Relaxed structures: LaCu4In

One point defect at a time was put into LaCu4In: Cu vacancy; La-on-Cu antisite; La vacancy. The perfect cell has 24 atoms. Its lattice was held, and the atoms relaxed.

LaCu4In (F-43m), relaxed in r2SCAN+SOC:
{"group": "F-43m", "cell": {"a": 7.361}, "sites": [["Cu", "16e", 0.1235, 0.1235, 0.3765], ["In", "4d", 0.25, 0.25, 0.75], ["La", "4a", 0, 0, 0]]}

A neutral Cu vacancy in LaCu4In (F-43m), 24-atom cell, relaxed in r2SCAN:
{"group": "R3m", "cell": {"a": 10.411, "c": 12.751}, "sites": [["Cu", "9b", 0.0837, 0.1674, 0.8027], ["Cu", "9b", 0.1619, 0.0809, 0.453], ["Cu", "9b", 0.169, 0.3381, 0.9585], ["Cu", "18c", 0.0827, 0.4134, 0.7917], ["In", "3a", 0, 0, 0.257], ["In", "9b", 0.1697, 0.3394, 0.5771], ["La", "3a", 0, 0, 0.0066], ["La", "9b", 0.1747, 0.3493, 0.3295]]}

A neutral Cu vacancy in LaCu4In (F-43m), 24-atom cell, relaxed in PBEsol:
{"group": "R3m", "cell": {"a": 10.319, "c": 12.638}, "sites": [["Cu", "9b", 0.0835, 0.1671, 0.801], ["Cu", "9b", 0.1622, 0.0811, 0.4544], ["Cu", "9b", 0.1689, 0.3378, 0.9584], ["Cu", "18c", 0.0829, 0.4139, 0.7916], ["In", "3a", 0, 0, 0.2563], ["In", "9b", 0.1692, 0.3383, 0.5777], ["La", "3a", 0, 0, 0.0056], ["La", "9b", 0.1739, 0.3478, 0.3301]]}

A neutral Cu vacancy in LaCu4In (F-43m), 24-atom cell, relaxed in r2SCAN+SOC:
{"group": "R3m", "cell": {"a": 10.41, "c": 12.75}, "sites": [["Cu", "9b", 0.0837, 0.1673, 0.8027], ["Cu", "9b", 0.1619, 0.0809, 0.453], ["Cu", "9b", 0.169, 0.338, 0.9585], ["Cu", "18c", 0.0826, 0.4133, 0.7917], ["In", "3a", 0, 0, 0.2571], ["In", "9b", 0.1698, 0.3395, 0.5771], ["La", "3a", 0, 0, 0.0067], ["La", "9b", 0.1746, 0.3493, 0.3295]]}

A neutral La-on-Cu antisite in LaCu4In (F-43m), 24-atom cell, relaxed in r2SCAN:
{"group": "R3m", "cell": {"a": 10.411, "c": 12.751}, "sites": [["Cu", "9b", 0.0049, 0.5024, 0.6229], ["Cu", "9b", 0.0846, 0.1692, 0.8051], ["Cu", "9b", 0.1814, 0.0907, 0.4411], ["Cu", "18c", 0.0848, 0.4147, 0.7936], ["In", "3a", 0, 0, 0.2593], ["In", "9b", 0.1751, 0.3503, 0.5832], ["La", "3a", 0, 0, 0.0127], ["La", "3a", 0, 0, 0.6127], ["La", "9b", 0.1678, 0.3356, 0.3322]]}

A neutral La-on-Cu antisite in LaCu4In (F-43m), 24-atom cell, relaxed in PBEsol:
{"group": "R3m", "cell": {"a": 10.319, "c": 12.638}, "sites": [["Cu", "9b", 0.0034, 0.5017, 0.6237], ["Cu", "9b", 0.0849, 0.1698, 0.8053], ["Cu", "9b", 0.1771, 0.0885, 0.4421], ["Cu", "18c", 0.0845, 0.4154, 0.7931], ["In", "3a", 0, 0, 0.257], ["In", "9b", 0.1746, 0.3493, 0.5827], ["La", "3a", 0, 0, 0.0111], ["La", "3a", 0, 0, 0.6162], ["La", "9b", 0.1679, 0.3359, 0.3318]]}

A neutral La-on-Cu antisite in LaCu4In (F-43m), 24-atom cell, relaxed in r2SCAN+SOC:
{"group": "R3m", "cell": {"a": 10.41, "c": 12.75}, "sites": [["Cu", "9b", 0.005, 0.5025, 0.6229], ["Cu", "9b", 0.0845, 0.1691, 0.8051], ["Cu", "9b", 0.1816, 0.0908, 0.4411], ["Cu", "18c", 0.0849, 0.4148, 0.7936], ["In", "3a", 0, 0, 0.2595], ["In", "9b", 0.1751, 0.3503, 0.5832], ["La", "3a", 0, 0, 0.0127], ["La", "3a", 0, 0, 0.6125], ["La", "9b", 0.1678, 0.3356, 0.3323]]}

A neutral La vacancy in LaCu4In (F-43m), 24-atom cell, relaxed in r2SCAN:
{"group": "P-43m", "cell": {"a": 7.362}, "sites": [["Cu", "4e", 0.3778, 0.3778, 0.3778], ["Cu", "12i", 0.1222, 0.1222, 0.3719], ["In", "4e", 0.2133, 0.2133, 0.7867], ["La", "3c", 0, 0.5, 0.5]]}

A neutral La vacancy in LaCu4In (F-43m), 24-atom cell, relaxed in PBEsol:
{"group": "P-43m", "cell": {"a": 7.297}, "sites": [["Cu", "4e", 0.3775, 0.3775, 0.3775], ["Cu", "12i", 0.1229, 0.1229, 0.3729], ["In", "4e", 0.2142, 0.2142, 0.7858], ["La", "3c", 0, 0.5, 0.5]]}

A neutral La vacancy in LaCu4In (F-43m), 24-atom cell, relaxed in r2SCAN+SOC:
{"group": "P-43m", "cell": {"a": 7.361}, "sites": [["Cu", "4e", 0.3778, 0.3778, 0.3778], ["Cu", "12i", 0.1222, 0.1222, 0.3719], ["In", "4e", 0.2131, 0.2131, 0.7869], ["La", "3c", 0, 0.5, 0.5]]}
